CsHgSbCl6 (P312)

CsHgSbCl6 was modelled from CsHgInCl6 (P312) by replacing In by Sb.

Structure relaxed by HSE06 in the program VASP. Also run on that structure: G0W0@HSE06 (VASP). Relaxed separately: r2SCAN (VASP) and the machine-learned potential PET-OMat-S.

Computing times, on virtual CPUs of a shared Intel Xeon server
Method | k-points | One run
HSE06 (VASP) | 2×2×2 | 6 min on 1 CPU
r2SCAN (VASP) | 4×4×3 | 2.3 min on 1 CPU
SCAN (VASP) | 4×4×3 | 3.1 min on 2 CPUs
TASK (VASP) | 4×4×3 | 2.1 min on 1 CPU
TPSSh (VASP) | 3×3×2 | 2.9 min on 16 CPUs
G0W0@HSE06 (VASP) | 2×2×2 | 26 min on 16 CPUs
evGW@r2SCAN (VASP) | 2×2×2 | 21 min on 16 CPUs
G0W0+BSE (VASP) | 4×4×3 | 21 min on 16 CPUs
PET-OMat-S | n/a | under 1 s on 1 CPU
One run is the wall time to compute the 9-atom cell from scratch, at fixed geometry with those k-points, plus any analysis of its bands, orbitals and charges, which differs between methods. Semilocal runs correct the energies, forces and stresses of HSE06 (VASP) and TPSSh (VASP) for a coarse k-mesh, and a single run's time leaves them out. The time of a method with +BSE in its name includes its semilocal bands and screening, but not the run whose gap it borrows.

A machine-learned potential finds that this structure, once disturbed, distorts and gains at least 17 meV per atom. The G0W0@HSE06 gap is rough, as its basis and k-mesh aren't fully converged. Spin-orbit coupling is left out of the properties listed below, though the crystal holds Hg and Sb. The HSE06 k-mesh is coarse, which can put its gap about 0.1 eV off.

Trigonal, P312 (No. 149), with a = 7.021 Å, c = 7.707 Å
Cl 6l (0.6235, 0.0033, 0.302)
Sb 1f (2/3, 1/3, 1/2)
Cs 1a (0, 0, 0)
Hg 1d (1/3, 2/3, 1/2)

Cs has 6 Cl at 3.53 Å; Hg has 6 Cl at 2.69 Å; Sb has 6 Cl at 2.66 Å.

At 0 K, HSE06 finds a vibration that is very soft or unstable, though PBEsol in the program GPAW finds no imaginary vibration at the zone centre.

Band gap (eV): HSE06 gives 3.40, G0W0@HSE06 gives 4.69, r2SCAN gives 2.70
Formation energy (eV/atom): HSE06 gives −1.096, r2SCAN gives −1.202, PET-OMat-S gives −1.234
Volume per atom (Å³): HSE06 gives 36.56, r2SCAN gives 36.11, PET-OMat-S gives 37.32
Harmonic-mean electron mass (m_e): r2SCAN gives 1.344
Highest TO phonon at Γ (cm⁻¹): PET-OMat-S gives 237

In HSE06 the gap is indirect; the conduction edge is mainly Hg s and Cl p. evGW@r2SCAN tends to overestimate gaps. The self-consistent evGW@r2SCAN in the program VASP gives a band gap of 5.03 eV. TASK in the program VASP disagrees on the harmonic-mean electron mass, giving 2.548 m_e. TASK in the program GPAW has no result, as it didn't converge within the allowed steps. Excitons were added by the Bethe-Salpeter equation (G0W0+BSE, in VASP), on r2SCAN bands moved rigidly to the gap of G0W0@HSE06. In tests, such excitons' binding energies lay 10 to 90% above those of published calculations. The ions are held still. In a polar crystal their screening weakens the real binding, at times severalfold if it is well under 1 eV. The equation's k-mesh and limited bands can put its refractive index 5% off, or 10% near the absorption edge. Too narrow a borrowed gap puts the excitons too low by as much, and an index too high. In G0W0+BSE, the lowest direct exciton's binding energy is 1.30 eV, the lowest bright exciton's energy is 3.62 eV and the mean refractive index at 589 nm is 1.85. The binding energy counts from the smallest direct gap, and that exciton is dark or weak.